Tetragonal MnCo2Sn from first principles

The starting structure is a calculated one from the Open Quantum Materials Database.

Structure relaxed by PBEsol in our DFT code. Also run on that structure: r2SCAN (VASP) and the hybrid HSE06 (our DFT code). Relaxed separately: the machine-learned potential MACE-MPA-0.

Computing times, on virtual CPUs of a shared AMD EPYC server
Method | k-points | One run
PBEsol (our DFT code) | 10×10×12 | 44 s on 1 CPU
r2SCAN (VASP) | 10×10×12 | not given
HSE06 (our DFT code) | 10×10×11 | 74 s on 12 CPUs
HSE12s (our DFT code) | 10×10×11 | 60 s on 12 CPUs
MACE-MPA-0 | n/a | under 1 s on 1 CPU
PBEsol+DMFT (w2dynamics) | 12×8×8 | not given
One run is the wall time to compute the 4-atom cell from scratch, at fixed geometry with those k-points, plus any analysis of its bands, orbitals and charges, which differs between methods. DMFT's k-points and times are for primitive cells, which can have fewer atoms, and one run covers its bands and all the iterations of its loop.

The formation energy's elemental references include antiferromagnetic fcc Mn. HSE06 tends to make a metal's bands too wide and its moments too large, so a GGA is often nearer to measurement. The density of states is a broadened average over interpolated bands, and can be 20% or more from the value at the Fermi level itself. Bulk MnCo2Sn was computed with parallel spins. At its relaxed geometry under PBEsol, one antiparallel start ends about 80 meV per magnetic atom higher, and no other order was tried. The k-mesh alone can make changes of about 3% in the density of states, so its trend here is hardly resolved.

Property | Method and value
Formation energy (eV/atom) | PBEsol gives −0.028, MACE-MPA-0 gives −0.043
Bulk modulus (GPa) | PBEsol gives 190, MACE-MPA-0 gives 179
Density of states within 0.4 eV of E_F (states/eV per atom) | PBEsol gives 0.56, r2SCAN gives 0.68, HSE06 gives 0.39
Shear modulus (GPa) | PBEsol gives 87, MACE-MPA-0 gives 82

A sample of this composition has been made, with a cell that fits Fm-3m (quoted by Westerholt et al., 2005).

At 0 K, PBEsol finds no imaginary vibration at the zone centre.

Tetragonal, P4/mmm (No. 123), with a = 4.064 Å, c = 3.135 Å
Mn 1a (0, 0, 0)
Co 2e (0, 1/2, 1/2)
Sn 1c (1/2, 1/2, 0)